Relaxed structures: Zn2SSe

Biaxial strain was applied to Zn2SSe in the (0001) plane. Positive strain is tensile. Indices refer to the conventional cell of the ordered crystal (P63mc). The atoms and the rest of the lattice relaxed, so that the only stress is the imposed one.

Zn2SSe (P63mc), +1% biaxial strain in the (0001) plane, relaxed in PBE (VASP):
{"group": "P6_3mc", "cell": {"a": 3.989, "c": 12.872}, "sites": [["S", "2a", 0, 0, 0.1883], ["Se", "2b", "1/3", "2/3", 0.4374], ["Zn", "2a", 0, 0, 0.0053], ["Zn", "2b", "1/3", "2/3", 0.244]]}

Zn2SSe (P63mc), +2% biaxial strain in the (0001) plane, relaxed in PBE (VASP):
{"group": "P6_3mc", "cell": {"a": 4.029, "c": 12.801}, "sites": [["S", "2a", 0, 0, 0.1888], ["Se", "2b", "1/3", "2/3", 0.4381], ["Zn", "2a", 0, 0, 0.0046], ["Zn", "2b", "1/3", "2/3", 0.2436]]}

Zn2SSe (P63mc), +3% biaxial strain in the (0001) plane, relaxed in PBE (VASP):
{"group": "P6_3mc", "cell": {"a": 4.068, "c": 12.732}, "sites": [["S", "2a", 0, 0, 0.1892], ["Se", "2b", "1/3", "2/3", 0.4387], ["Zn", "2a", 0, 0, 0.0039], ["Zn", "2b", "1/3", "2/3", 0.2432]]}

Zn2SSe (P63mc), +3% biaxial strain in the (0001) plane, other dimensions held, relaxed in PBE (VASP):
{"group": "P6_3mc", "cell": {"a": 4.068, "c": 12.947}, "sites": [["S", "2a", 0, 0, 0.1884], ["Se", "2b", "1/3", "2/3", 0.4381], ["Zn", "2a", 0, 0, 0.0046], ["Zn", "2b", "1/3", "2/3", 0.2439]]}
